Relaxed structures: ZrTiS4

In ZrTiS4, a fraction x of the S atoms was replaced by Se. Every composition used one cell of 12 atoms with 8 of these sites, and the atoms and the lattice relaxed.

ZrTiS4 (P2/m), relaxed in SCAN+rVV10 (VASP):
{"group": "P2/m", "cell": {"a": 5.803, "b": 3.549, "c": 6.149, "beta": 90.43}, "sites": [["S", "2m", 0.2408, 0, 0.3481], ["S", "2n", 0.2486, 0.5, 0.8215], ["Ti", "1f", 0, 0.5, 0.5], ["Zr", "1a", 0, 0, 0]]}

ZrTiS4 (P2/m), relaxed in r2SCAN+rVV10 (our DFT code):
{"group": "P2/m", "cell": {"a": 5.789, "b": 3.549, "c": 6.15, "beta": 90.09}, "sites": [["S", "2m", 0.2418, 0, 0.3467], ["S", "2n", 0.2497, 0.5, 0.82], ["Ti", "1f", 0, 0.5, 0.5], ["Zr", "1a", 0, 0, 0]]}

Zr2Ti2Se3S5 (Cm), relaxed in rVV10 (our DFT code) (doubtful: the cells may differ in a second way, such as a distortion that only some of them made, so their differences needn't come from the stated change):
{"group": "Cm", "cell": {"a": 11.886, "b": 7.269, "c": 8.612, "beta": 133.31}, "sites": [["S", "2a", 0.286, 0.5, 0.8233], ["S", "4b", 0.0398, 0.2527, 0.3436], ["S", "4b", 0.4621, 0.2533, 0.6579], ["Se", "2a", 0.2, 0.5, 0.1749], ["Se", "2a", 0.2082, 0, 0.1867], ["Se", "2a", 0.2944, 0, 0.8113], ["Ti", "2a", 0.0041, 0.5, 0.4897], ["Ti", "2a", 0.4978, 0.5, 0.5132], ["Zr", "4b", 0.2529, 0.2536, 0.9989]]}

Zr2Ti2Se3S5 (Cm), relaxed in HSE06+D3(BJ) (our DFT code):
{"group": "Cm", "cell": {"a": 11.413, "b": 7.057, "c": 8.359, "beta": 132.92}, "sites": [["S", "2a", 0.2866, 0.5, 0.8183], ["S", "4b", 0.0443, 0.2514, 0.3464], ["S", "4b", 0.4575, 0.252, 0.6555], ["Se", "2a", 0.2008, 0.5, 0.1806], ["Se", "2a", 0.2011, 0, 0.181], ["Se", "2a", 0.3015, 0, 0.817], ["Ti", "2a", 0.002, 0.5, 0.5009], ["Ti", "2a", 0.4998, 0.5, 0.5014], ["Zr", "4b", 0.2522, 0.2517, 0.9985]]}

ZrTiSe2S2 (P2/m), relaxed in SCAN+rVV10 (VASP):
{"group": "P2/m", "cell": {"a": 5.976, "b": 3.6, "c": 6.25, "beta": 90.55}, "sites": [["S", "2m", 0.2281, 0, 0.6572], ["Se", "2n", 0.2691, 0.5, 0.1823], ["Ti", "1f", 0, 0.5, 0.5], ["Zr", "1a", 0, 0, 0]]}

ZrTiSe2S2 (P2/m), relaxed in r2SCAN+rVV10 (our DFT code):
{"group": "P2/m", "cell": {"a": 5.991, "b": 3.599, "c": 6.251, "beta": 90.65}, "sites": [["S", "2m", 0.2277, 0, 0.6577], ["Se", "2n", 0.2688, 0.5, 0.1828], ["Ti", "1f", 0, 0.5, 0.5], ["Zr", "1a", 0, 0, 0]]}

ZrTiSe2S2 (P2/m), relaxed in LDA (CP2K):
{"group": "P2/m", "cell": {"a": 5.771, "b": 3.496, "c": 6.094, "beta": 90.67}, "sites": [["S", "2m", 0.2387, 0, 0.6575], ["Se", "2n", 0.2819, 0.5, 0.1839], ["Ti", "1f", 0, 0.5, 0.5], ["Zr", "1a", 0, 0, 0]]}

Zr2Ti2Se7S (Cm), relaxed in rVV10 (our DFT code):
{"group": "Cm", "cell": {"a": 12.174, "b": 7.374, "c": 8.82, "beta": 133.56}, "sites": [["S", "2a", 0.0603, 0.5, 0.3461], ["Se", "2a", 0.0441, 0, 0.3458], ["Se", "2a", 0.453, 0, 0.6546], ["Se", "2a", 0.4554, 0.5, 0.6564], ["Se", "4b", 0.2205, 0.249, 0.1779], ["Se", "4b", 0.2773, 0.2501, 0.8209], ["Ti", "4b", 0.2467, 0.2544, 0.4981], ["Zr", "2a", 0.4984, 0, 0.0018], ["Zr", "2a", 0.4999, 0.5, 0.0015]]}

Zr2Ti2Se7S (Cm), relaxed in r2SCAN+rVV10 (our DFT code):
{"group": "Cm", "cell": {"a": 12.179, "b": 7.312, "c": 8.781, "beta": 133.79}, "sites": [["S", "2a", 0.062, 0.5, 0.3467], ["Se", "2a", 0.0471, 0, 0.3463], ["Se", "2a", 0.4503, 0, 0.6543], ["Se", "2a", 0.4527, 0.5, 0.6559], ["Se", "4b", 0.2177, 0.2492, 0.178], ["Se", "4b", 0.2799, 0.2502, 0.8206], ["Ti", "4b", 0.2473, 0.2532, 0.4983], ["Zr", "2a", 0.4987, 0, 0.0026], ["Zr", "2a", 0.4993, 0.5, 0.0005]]}

Zr2Ti2Se7S (Cm), relaxed in HSE06+D3(BJ) (our DFT code):
{"group": "Cm", "cell": {"a": 11.666, "b": 7.179, "c": 8.522, "beta": 133.07}, "sites": [["S", "2a", 0.0565, 0.5, 0.3472], ["Se", "2a", 0.0415, 0, 0.3465], ["Se", "2a", 0.4554, 0, 0.6534], ["Se", "2a", 0.4577, 0.5, 0.655], ["Se", "4b", 0.2243, 0.2492, 0.1788], ["Se", "4b", 0.2736, 0.2502, 0.82], ["Ti", "4b", 0.2474, 0.2534, 0.4984], ["Zr", "2a", 0.4988, 0, 0.0027], ["Zr", "2a", 0.4996, 0.5, 0.0009]]}
